Triclinic Ag4Mg2Ge2Te7S from first principles

This crystal was derived from Ag2ZnGeS4 (I-4) by replacing Zn by Mg, then rearranging the Mg and Ag atoms into a pattern of space group Ama2, then replacing 87.5% of the S by Te in an ordered pattern.

How was it computed?
Structure relaxed by PBEsol in the program VASP. Relaxed separately: the machine-learned potential PET-MAD-S 1.6+D3(BJ).

Computing times, on virtual CPUs of a shared server
Method | k-points | One run
PBEsol (VASP) | 4×4×3 | 3.1 min on 8 CPUs
PET-MAD-S 1.6+D3(BJ) | n/a | under 1 s on 1 CPU
One run is the wall time to compute the 16-atom cell from scratch, at fixed geometry with those k-points, plus any analysis of its bands, orbitals and charges, which differs between methods.

The formation energy's elemental references include the S8 molecule.

What does the calculation predict?
Property | Method and value
Formation energy (eV/atom) | PBEsol gives −0.240, PET-MAD-S 1.6+D3(BJ) gives −0.342
Volume per atom (Å³) | PBEsol gives 29.64, PET-MAD-S 1.6+D3(BJ) gives 29.93
Bulk modulus (GPa) | PET-MAD-S 1.6+D3(BJ) gives 41

It has no band gap in PBEsol.

What is known of its stability?
At 0 K, PET-MAD-S 1.6+D3(BJ) finds no imaginary vibration at the zone centre. Its PBEsol energy of mixing from Ag2MgGeS4 and Ag2MgGeTe4 in the Ama2 structure is +10 meV/atom.

Where are the atoms?
Triclinic, P1 (No. 1), with a = 7.518 Å, b = 7.521 Å, c = 8.821 Å, α = 89.3°, β = 89.6°, γ = 72.0°
Te (0.119, 0.627, 0.000), (0.618, 0.148, 0.513), (0.641, 0.130, 0.993), (0.129, 0.618, 0.519), (0.643, 0.628, 0.730), (0.113, 0.127, 0.240), (0.628, 0.620, 0.254)
S (0.112, 0.105, 0.774)
Mg (0.455, 0.009, 0.758), (0.501, 0.006, 0.254)
Ag (0.008, 0.508, 0.263), (0.498, 0.520, 0.987), (0.008, 0.001, 0.520), (0.025, 0.447, 0.762)
Ge (0.013, 0.989, 0.991), (0.489, 0.517, 0.500)